Relaxed structures: Sn4Sb2TeSe

One point defect at a time was put into Sn4Sb2TeSe: Sn vacancy (next to 2 Sb, 2 Se and 2 Te); Te-on-Sn antisite (next to 2 Sb, 2 Se and 2 Te); Sb vacancy. The perfect cell has 32 atoms. Its lattice was held, and the atoms relaxed.

Sn4Sb2TeSe (Fmm2), relaxed in r2SCAN:
{"group": "Fmm2", "cell": {"a": 8.696, "b": 12.271, "c": 8.845}, "sites": [["Sb", "8b", 0.25, 0.25, 0.2462], ["Se", "4a", 0, 0, 0.9815], ["Sn", "8c", 0, 0.245, 0.0029], ["Sn", "8d", 0.2355, 0, 0.7692], ["Te", "4a", 0, 0, 0.5019]]}

Sn4Sb2TeSe (Fmm2), relaxed in PBEsol:
{"group": "Fmm2", "cell": {"a": 8.613, "b": 12.155, "c": 8.679}, "sites": [["Sb", "8b", 0.25, 0.25, 0.2477], ["Se", "4a", 0, 0, 0.9916], ["Sn", "8c", 0, 0.2433, 0.001], ["Sn", "8d", 0.2395, 0, 0.7646], ["Te", "4a", 0, 0, 0.5019]]}

A neutral Sn vacancy (next to 2 Sb, 2 Se and 2 Te) in Sn4Sb2TeSe (Fmm2), 32-atom cell, relaxed in r2SCAN:
31
Lattice="0 0 8.8451 -8.6957 -6.1353 4.4225 8.6957 -6.1353 4.4225" pbc="T T T"
Sb -2.21 -3.058 2.226
Sb 2.147 -3.083 2.245
Sn -0.01 -3.135 4.419
Te 4.261 -6.135 4.504
Se 8.679 -6.135 4.594
Sn -2.001 -6.135 6.396
Sn 6.679 -6.135 6.429
Sn -6.537 -6.135 6.596
Sb -2.19 -9.188 6.673
Sb -2.19 -3.082 6.673
Sb 2.147 -2.96 6.654
Te 0.106 -6.135 8.749
Sn 0.016 -9.293 8.816
Sn -4.367 -9.122 8.846
Sn 4.338 -9.137 8.823
Se -4.474 -6.135 8.847
Sn -4.367 -3.149 8.846
Sn 4.338 -3.134 8.823
Sn 0.016 -2.977 8.816
Te 8.663 -6.135 8.858
Se 4.379 -6.135 9.065
Sn -6.34 -6.135 10.798
Sn 2.337 -6.135 10.886
Sn -1.958 -6.135 11.002
Sb -2.21 -9.213 11.071
Sb 2.147 -9.188 11.09
Sn 6.312 -6.135 11.053
Te -4.364 -6.135 13.245
Se -0.176 -6.135 13.189
Sn -0.01 -9.136 13.264
Sb 2.147 -9.311 15.499

A neutral Sn vacancy (next to 2 Sb, 2 Se and 2 Te) in Sn4Sb2TeSe (Fmm2), 32-atom cell, relaxed in PBEsol:
31
Lattice="0 0 8.6788 -8.6129 -6.0774 4.3394 8.6129 -6.0774 4.3394" pbc="T T T"
Sb 2.125 -3.053 2.185
Sb -2.182 -3.032 2.169
Sn -0.013 -3.125 4.345
Se 8.602 -6.077 4.437
Te 4.167 -6.077 4.47
Sn -1.99 -6.077 6.312
Sn 6.588 -6.077 6.351
Sb -2.178 -9.102 6.537
Sn -6.454 -6.077 6.486
Sb -2.178 -3.053 6.537
Sb 2.127 -2.995 6.52
Te 0.14 -6.077 8.538
Sn 0.008 -9.217 8.656
Sn -4.334 -9.023 8.69
Sn 4.294 -9.023 8.664
Se -4.401 -6.077 8.657
Te 8.562 -6.077 8.702
Sn -4.334 -3.132 8.69
Sn 4.294 -3.132 8.664
Sn 0.008 -2.938 8.656
Se 4.379 -6.077 8.861
Sn -6.317 -6.077 10.664
Sn -1.957 -6.077 10.743
Sn 2.3 -6.077 10.717
Sb -2.182 -9.123 10.848
Sb 2.125 -9.101 10.864
Sn 6.284 -6.077 10.914
Se -0.136 -6.077 12.897
Sn -0.013 -9.03 13.023
Te -4.298 -6.077 12.98
Sb 2.127 -9.16 15.199

A neutral Te-on-Sn antisite (next to 2 Sb, 2 Se and 2 Te) in Sn4Sb2TeSe (Fmm2), 32-atom cell, relaxed in r2SCAN:
32
Lattice="0 0 8.8451 -8.6957 -6.1353 4.4225 8.6957 -6.1353 4.4225" pbc="T T T"
Sb 2.152 -3.07 2.232
Te 4.351 -6.135 4.439
Sn -0.014 -3.175 4.38
Se 8.693 -6.135 4.629
Sn -2.049 -6.135 6.397
Sn 6.68 -6.135 6.48
Sb 2.151 -9.19 6.643
Sn -6.544 -6.135 6.592
Te 2.219 -6.135 6.577
Sb 2.151 -3.081 6.643
Sb -2.183 -9.206 6.664
Sb -2.183 -3.065 6.664
Sn 0.01 -9.286 8.826
Sn -4.35 -9.095 8.811
Sn 4.355 -9.108 8.834
Te 0.025 -6.135 8.8
Te 8.651 -6.135 8.849
Sn -4.35 -3.176 8.811
Sn 4.355 -3.163 8.834
Sn 0.01 -2.985 8.826
Se -4.528 -6.135 8.858
Se 4.497 -6.135 9.17
Sn -6.396 -6.135 10.843
Sn 2.346 -6.135 10.913
Sn -2.145 -6.135 11.013
Sn 6.49 -6.135 11.029
Sb -2.215 -9.197 11.057
Sb 2.152 -9.201 11.077
Sb -2.215 -3.074 11.057
Se -0.327 -6.135 13.081
Sn -0.014 -9.096 13.225
Te -4.382 -6.135 13.238

A neutral Te-on-Sn antisite (next to 2 Sb, 2 Se and 2 Te) in Sn4Sb2TeSe (Fmm2), 32-atom cell, relaxed in PBEsol:
32
Lattice="0 0 8.6788 -8.6129 -6.0774 4.3394 8.6129 -6.0774 4.3394" pbc="T T T"
Sb 2.134 -3.041 2.175
Te 4.308 -6.077 4.342
Sn -0.016 -3.151 4.311
Se -8.605 -6.077 4.467
Sn -2.058 -6.077 6.337
Sn 6.58 -6.077 6.392
Sb -2.161 -9.121 6.522
Sb 2.133 -9.102 6.511
Sn -6.465 -6.077 6.48
Te 2.17 -6.077 6.473
Sb 2.133 -3.053 6.511
Sb -2.161 -3.034 6.522
Te 0.018 -6.077 8.627
Sn -0.003 -9.218 8.673
Sn -4.314 -9.008 8.657
Sn 4.308 -9.008 8.678
Se -4.445 -6.077 8.661
Te 8.587 -6.077 8.672
Sn -4.314 -3.147 8.657
Sn 4.308 -3.147 8.678
Sn -0.003 -2.936 8.673
Se 4.463 -6.077 8.919
Sn -6.36 -6.077 10.694
Sn 2.285 -6.077 10.727
Sb -2.185 -9.109 10.842
Sn -2.138 -6.077 10.802
Sn 6.447 -6.077 10.84
Sb -2.185 -3.046 10.842
Sb 2.134 -9.114 10.854
Se -0.261 -6.077 12.843
Sn -0.016 -9.004 12.99
Te -4.317 -6.077 12.975

A neutral Sb vacancy in Sn4Sb2TeSe (Fmm2), 32-atom cell, relaxed in r2SCAN:
{"group": "C2", "cell": {"a": 21.285, "b": 8.845, "c": 12.271, "beta": 125.21}, "sites": [["Sb", "2a", 0, 0.3793, 0], ["Sb", "2a", 0, 0.8792, 0], ["Sb", "2b", 0, 0.876, 0.5], ["Sb", "4c", 0.245, 0.8815, 0.7452], ["Sb", "4c", 0.2466, 0.3785, 0.7456], ["Se", "4c", 0.1244, 0.1399, 0.3677], ["Se", "4c", 0.127, 0.6416, 0.8816], ["Sn", "4c", 0.007, 0.3531, 0.2533], ["Sn", "4c", 0.0077, 0.8532, 0.7585], ["Sn", "4c", 0.1232, 0.6269, 0.116], ["Sn", "4c", 0.125, 0.1167, 0.1318], ["Sn", "4c", 0.126, 0.1182, 0.6207], ["Sn", "4c", 0.1302, 0.6346, 0.6341], ["Sn", "4c", 0.2417, 0.3539, 0.4909], ["Sn", "4c", 0.245, 0.8567, 0.9971], ["Te", "4c", 0.1249, 0.1237, 0.8749], ["Te", "4c", 0.1259, 0.6251, 0.3755]]}

A neutral Sb vacancy in Sn4Sb2TeSe (Fmm2), 32-atom cell, relaxed in PBEsol:
{"group": "C2", "cell": {"a": 21.082, "b": 8.679, "c": 12.155, "beta": 125.21}, "sites": [["Sb", "2a", 0, 0.377, 0], ["Sb", "2a", 0, 0.8782, 0], ["Sb", "2b", 0, 0.8755, 0.5], ["Sb", "4c", 0.2428, 0.8791, 0.7424], ["Sb", "4c", 0.2479, 0.3767, 0.7475], ["Se", "4c", 0.1241, 0.1325, 0.3695], ["Se", "4c", 0.1267, 0.6305, 0.88], ["Sn", "4c", 0.0047, 0.3602, 0.2553], ["Sn", "4c", 0.0058, 0.8583, 0.7568], ["Sn", "4c", 0.1238, 0.1253, 0.6155], ["Sn", "4c", 0.1245, 0.6261, 0.1166], ["Sn", "4c", 0.1252, 0.1219, 0.1325], ["Sn", "4c", 0.1262, 0.6271, 0.6332], ["Sn", "4c", 0.2434, 0.3584, 0.4931], ["Sn", "4c", 0.2467, 0.8619, 0.9973], ["Te", "4c", 0.125, 0.1233, 0.8755], ["Te", "4c", 0.1256, 0.6241, 0.3747]]}
